Ag4Si (Cmmm)

Ag4Si was derived from Pd4Si (Cmmm) by replacing Pd by Ag.

The geometry is from r2SCAN (500 eV cutoff) under symmetry constraints. Values from PBEsol follow a separate relaxation.

Computing times, on virtual CPUs of a shared AMD EPYC server
Method | k-points | One run
r2SCAN | 11×11×10 | 87 s on 1 CPU
PBEsol | 11×11×10 | 58 s on 1 CPU
r2SCAN+SOC | 11×11×10 | 98 s on 8 CPUs
HSE03 | 9×9×8 | 29 s on 8 CPUs
HSE06 | 9×9×8 | 40 s on 8 CPUs
One run is the wall time to compute the 5-atom cell from scratch, at fixed geometry with those k-points, plus any analysis of its bands, orbitals and charges, which differs between methods.

The plasma energy is the unscreened one, from the bands' slopes on the Fermi surface, which was sampled on a fine grid of its own, and not on the k-mesh. It is not the plasmon's energy, which is shifted by transitions between bands. Among metals that have been measured, Drude fits to optical data mostly come within 10% of such values for simple and noble metals. They are up to about 40% lower for transition metals and their compounds, and lower still for strongly correlated ones. The mean over directions is a root mean square. The resistivity is only the part that phonons cause in a perfect, ordered crystal, by the Boltzmann equation with harmonic phonons and no thermal expansion. In tests, half of 74 compounds measured 1.1 to 2 times r2SCAN's value, or 1.2 to 2.1 times PBEsol's, in part from their defects. A quarter measured more, carbides often several times as much, and a few about a third less than was computed. The mean over directions is the inverse of the mean conductivity, and is near a polycrystal's value.

data_Ag4Si
_symmetry_space_group_name_H-M 'Cmmm'
_symmetry_Int_Tables_number 65
_cell_length_a 4.3
_cell_length_b 9.584
_cell_length_c 4.331
_cell_angle_alpha 90
_cell_angle_beta 90
_cell_angle_gamma 90
loop_
_atom_site_label
_atom_site_fract_x
_atom_site_fract_y
_atom_site_fract_z
Si1 0 0 0
Ag1 0 0.3498 0
Ag2 0 0.1476 0.5

Formation energy (eV/atom): r2SCAN gives 0.162, PBEsol gives 0.102
Volume per atom (Å³): r2SCAN gives 17.85, PBEsol gives 17.25
Resistivity from phonons at 300 K (mean over directions), in μΩ cm: r2SCAN gives 12.49, PBEsol gives 9.51
Drude plasma energy (mean over directions), in eV: r2SCAN gives 7.16, PBEsol gives 7.25

It has no band gap in r2SCAN. It has none in HSE03 or HSE06 either.

At 0 K, r2SCAN finds no imaginary vibration in a supercell of 320 atoms. In r2SCAN it is unstable against its elements.